Relaxed structures: SrAgCuGe2

The amount of Al in SrAgCuGe2 was varied, by putting it in place of one Ge atom in cells of 25 and 10 atoms. In each cell the atoms and the lattice relaxed.

SrAgCuGe2 (I-4m2), relaxed in r2SCAN+SOC:
{"group": "I-4m2", "cell": {"a": 4.374, "c": 10.461}, "sites": [["Ag", "2d", 0, 0.5, 0.75], ["Cu", "2c", 0, 0.5, 0.25], ["Ge", "4e", 0, 0, 0.3802], ["Sr", "2a", 0, 0, 0]]}

SrAgCuGe2 (I-4m2), relaxed in HSE06:
{"group": "I-4m2", "cell": {"a": 4.403, "c": 10.474}, "sites": [["Ag", "2d", 0, 0.5, 0.75], ["Cu", "2c", 0, 0.5, 0.25], ["Ge", "4e", 0, 0, 0.3814], ["Sr", "2a", 0, 0, 0]]}

Al substituting for Ge in SrAgCuGe2 (I-4m2), 10% Al, relaxed in r2SCAN:
25
Lattice="-2.1907 6.558 5.2366 -6.5721 -2.186 -5.2366 -6.5721 -2.186 5.2366" pbc="T T T"
Cu -8.763 -2.186 -2.607
Ag -6.579 0 -2.614
Ge -6.566 -2.177 -1.239
Sr -8.779 -0.023 0.004
Sr -4.357 -0.017 0.009
Sr -0.025 0.017 0.009
Ge -6.572 2.186 1.175
Ge -10.959 -2.195 1.273
Ge -6.567 -2.177 1.273
Ge -10.936 2.178 1.278
Ge -2.208 2.194 1.278
Ag -8.763 -2.186 2.633
Cu -10.92 -0.004 2.599
Cu -6.574 0.04 2.61
Ag -8.711 2.193 2.616
Ag -4.433 2.179 2.616
Cu -6.571 4.332 2.61
Al -13.144 0 3.896
Ge -8.772 0.009 3.997
Ge -4.388 -0.008 3.997
Ge -4.372 4.363 3.997
Sr -10.937 2.209 5.241
Sr -6.572 2.186 5.26
Cu -8.797 2.19 7.835
Ag -6.566 4.372 7.859

Al substituting for Ge in SrAgCuGe2 (I-4m2), 10% Al, relaxed in PBEsol:
25
Lattice="-2.1694 6.4952 5.1963 -6.5078 -2.165 -5.1963 -6.5078 -2.165 5.1963" pbc="T T T"
Cu -8.677 -2.165 -2.587
Ag -6.517 -0.012 -2.598
Ge -6.502 -2.162 -1.236
Sr -8.691 -0.021 0.003
Sr -4.316 -0.014 0.007
Sr -0.022 0.014 0.007
Ge -6.508 2.165 1.173
Ge -10.852 -2.177 1.273
Ge -6.503 -2.153 1.273
Ge -10.827 2.158 1.277
Ge -2.189 2.172 1.277
Ag -8.677 -2.165 2.611
Cu -10.803 -0.005 2.576
Cu -6.508 0.04 2.593
Ag -8.626 2.169 2.596
Ag -4.39 2.161 2.596
Cu -6.508 4.29 2.593
Al -13.016 0 3.857
Ge -8.682 0.008 3.959
Ge -4.344 -0.003 3.961
Ge -4.334 4.322 3.959
Sr -10.833 2.187 5.199
Sr -6.508 2.165 5.224
Cu -8.721 2.17 7.772
Ag -6.499 4.342 7.795

Al substituting for Ge in SrAgCuGe2 (I-4m2), 10% Al, relaxed in r2SCAN+SOC:
25
Lattice="-2.1896 6.5542 5.2387 -6.5685 -2.1847 -5.2387 -6.5685 -2.1847 5.2387" pbc="T T T"
Cu -8.758 -2.185 -2.608
Ag -6.575 0 -2.615
Ge -6.562 -2.175 -1.24
Sr -8.774 -0.023 0.004
Sr -4.354 -0.017 0.009
Sr -0.025 0.017 0.009
Ge -6.569 2.185 1.176
Ge -10.953 -2.194 1.273
Ge -6.563 -2.176 1.273
Ge -10.931 2.177 1.278
Ge -2.206 2.193 1.278
Ag -8.758 -2.185 2.634
Cu -10.914 -0.003 2.6
Cu -6.571 0.04 2.611
Ag -8.707 2.192 2.617
Ag -4.43 2.178 2.617
Cu -6.566 4.329 2.611
Al -13.137 0 3.899
Ge -8.769 0.009 3.999
Ge -4.386 -0.009 3.999
Ge -4.369 4.361 3.999
Sr -10.932 2.208 5.243
Sr -6.569 2.185 5.262
Cu -8.792 2.188 7.838
Ag -6.562 4.369 7.862

Al substituting for Ge in SrAgCuGe2 (I-4m2), 10% Al, relaxed in HSE06:
25
Lattice="-2.2046 6.5981 5.2469 -6.6139 -2.1994 -5.2469 -6.6139 -2.1994 5.2469" pbc="T T T"
Cu -8.819 -2.199 -2.61
Ag -6.617 -0.014 -2.625
Ge -6.608 -2.194 -1.226
Sr -8.832 -0.024 0.004
Sr -4.385 -0.016 0.01
Sr -0.024 0.016 0.01
Ge -6.614 2.199 1.163
Ge -11.026 -2.205 1.268
Ge -6.611 -2.194 1.268
Ge -11.008 2.192 1.273
Ge -2.22 2.207 1.273
Ag -8.819 -2.199 2.641
Cu -10.974 0 2.595
Cu -6.617 0.039 2.616
Ag -8.767 2.205 2.62
Ag -4.461 2.193 2.62
Cu -6.611 4.36 2.616
Al -13.228 0 3.904
Ge -8.828 0.009 4.021
Ge -4.415 -0.005 4.021
Ge -4.4 4.39 4.021
Sr -11.01 2.223 5.251
Sr -6.614 2.199 5.273
Cu -8.867 2.2 7.842
Ag -6.611 4.413 7.869

Al substituting for Ge in SrAgCuGe2 (I-4m2), 25% Al, relaxed in r2SCAN:
10
Lattice="-2.2395 -2.2242 -5.1815 2.2395 2.2242 -5.1815 4.377 -4.3466 0" pbc="T T T"
Ge 2.188 -2.173 -9.23
Cu 2.247 -4.296 -7.794
Ag 4.303 -2.217 -7.764
Ag 0.074 -2.129 -7.764
Cu 2.13 -0.05 -7.794
Ge 0 0 -6.309
Sr 2.188 -2.173 -5.09
Ge 0 0 -3.773
Al 2.188 -2.173 -1.422
Sr 0 0 -0.056

Al substituting for Ge in SrAgCuGe2 (I-4m2), 25% Al, relaxed in PBEsol:
10
Lattice="-2.226 -2.2116 -5.137 2.226 2.2116 -5.137 4.3242 -4.2953 0" pbc="T T T"
Ge 2.162 -2.148 -9.158
Cu 2.233 -4.242 -7.726
Ag 4.249 -2.203 -7.701
Ag 0.075 -2.092 -7.701
Cu 2.091 -0.054 -7.726
Ge 0 0 -6.242
Sr 2.162 -2.148 -5.043
Ge 0 0 -3.711
Al 2.162 -2.148 -1.434
Sr 0 0 -0.064

Al substituting for Ge in SrAgCuGe2 (I-4m2), 25% Al, relaxed in r2SCAN+SOC:
10
Lattice="-2.2397 -2.2246 -5.1793 2.2397 2.2246 -5.1793 4.376 -4.3458 0" pbc="T T T"
Ge 2.188 -2.173 -9.226
Cu 2.247 -4.295 -7.79
Ag 4.302 -2.217 -7.761
Ag 0.074 -2.129 -7.761
Cu 2.129 -0.05 -7.79
Ge 0 0 -6.306
Sr 2.188 -2.173 -5.088
Ge 0 0 -3.769
Al 2.188 -2.173 -1.423
Sr 0 0 -0.056

Al substituting for Ge in SrAgCuGe2 (I-4m2), 25% Al, relaxed in HSE06:
10
Lattice="-2.2667 -2.2502 -5.1728 2.2667 2.2502 -5.1728 4.3978 -4.365 0" pbc="T T T"
Ge 2.199 -2.182 -9.237
Cu 2.275 -4.311 -7.787
Ag 4.321 -2.239 -7.755
Ag 0.077 -2.126 -7.755
Cu 2.123 -0.054 -7.787
Ge 0 0 -6.258
Sr 2.199 -2.182 -5.072
Ge 0 0 -3.741
Al 2.199 -2.182 -1.437
Sr 0 0 -0.072
